Relaxed structures: CdSnO3

In CdSnO3, a fraction x of the Sn atoms was replaced by Ti. Every composition used one cell of 10 atoms with 2 of these sites, and the atoms and the lattice relaxed.

CdSnO3 (R-3), relaxed in BLYP (SIESTA):
{"group": "R-3", "cell": {"a": 5.653, "c": 15.397}, "sites": [["Cd", "6c", 0, 0, 0.3661], ["O", "18f", 0.0235, 0.6379, 0.4223], ["Sn", "6c", 0, 0, 0.1524]]}

Cd2TiSnO6 (R3), relaxed in LDA (GPAW):
{"group": "R3", "cell": {"a": 5.316, "c": 14.623}, "sites": [["Cd", "3a", 0, 0, 0.3659], ["Cd", "3a", 0, 0, 0.6357], ["O", "9b", 0.0261, 0.3021, 0.7571], ["O", "9b", 0.0519, 0.7116, 0.9088], ["Sn", "3a", 0, 0, 0.1509], ["Ti", "3a", 0, 0, 0.8499]]}

Cd2TiSnO6 (R3), relaxed in BLYP (SIESTA):
{"group": "R3", "cell": {"a": 5.517, "c": 15.26}, "sites": [["Cd", "3a", 0, 0, 0.3657], ["Cd", "3a", 0, 0, 0.6357], ["O", "9b", 0.0231, 0.2972, 0.7577], ["O", "9b", 0.0525, 0.7173, 0.9084], ["Sn", "3a", 0, 0, 0.1493], ["Ti", "3a", 0, 0, 0.851]]}

CdTiO3 (R-3), relaxed in BLYP (SIESTA):
{"group": "R-3", "cell": {"a": 5.358, "c": 15.196}, "sites": [["Cd", "6c", 0, 0, 0.364], ["O", "18f", 0.0105, 0.3906, 0.4262], ["Ti", "6c", 0, 0, 0.1478]]}
